Relaxed structures: La5RuSe4

In La5RuSe4, every Ru atom was replaced by Ti or Os. Each began in the structure of La5RuSe4, and the atoms and the lattice relaxed within its symmetry.

La5RuSe4 (I4/m), relaxed in PBEsol:
{"group": "I4/m", "cell": {"a": 9.48, "c": 6.061}, "sites": [["La", "2a", 0, 0, 0], ["La", "8h", 0.095, 0.7204, 0.5], ["Ru", "2b", 0, 0, 0.5], ["Se", "8h", 0.0926, 0.6951, 0]]}

La5RuSe4 (I4/m), relaxed in HSE06:
{"group": "I4/m", "cell": {"a": 9.567, "c": 6.252}, "sites": [["La", "2a", 0, 0, 0], ["La", "8h", 0.0912, 0.7268, 0.5], ["Ru", "2b", 0, 0, 0.5], ["Se", "8h", 0.0937, 0.6951, 0]]}

La5TiSe4 (I4/m), spin-polarized, relaxed in PBEsol:
{"group": "I4/m", "cell": {"a": 9.584, "c": 6.062}, "sites": [["La", "2a", 0, 0, 0], ["La", "8h", 0.1007, 0.7012, 0.5], ["Se", "8h", 0.0976, 0.6966, 0], ["Ti", "2b", 0, 0, 0.5]]}

La5TiSe4 (I4/m), spin-polarized, relaxed in HSE06:
{"group": "I4/m", "cell": {"a": 9.777, "c": 6.173}, "sites": [["La", "2a", 0, 0, 0], ["La", "8h", 0.1003, 0.7006, 0.5], ["Se", "8h", 0.0983, 0.697, 0], ["Ti", "2b", 0, 0, 0.5]]}

La5OsSe4 (I4/m), relaxed in PBEsol:
{"group": "I4/m", "cell": {"a": 9.5, "c": 6.075}, "sites": [["La", "2a", 0, 0, 0], ["La", "8h", 0.0945, 0.7207, 0.5], ["Os", "2b", 0, 0, 0.5], ["Se", "8h", 0.0929, 0.695, 0]]}

La5OsSe4 (I4/m), relaxed in HSE06:
{"group": "I4/m", "cell": {"a": 9.599, "c": 6.25}, "sites": [["La", "2a", 0, 0, 0], ["La", "8h", 0.0908, 0.7269, 0.5], ["Os", "2b", 0, 0, 0.5], ["Se", "8h", 0.0947, 0.6952, 0]]}
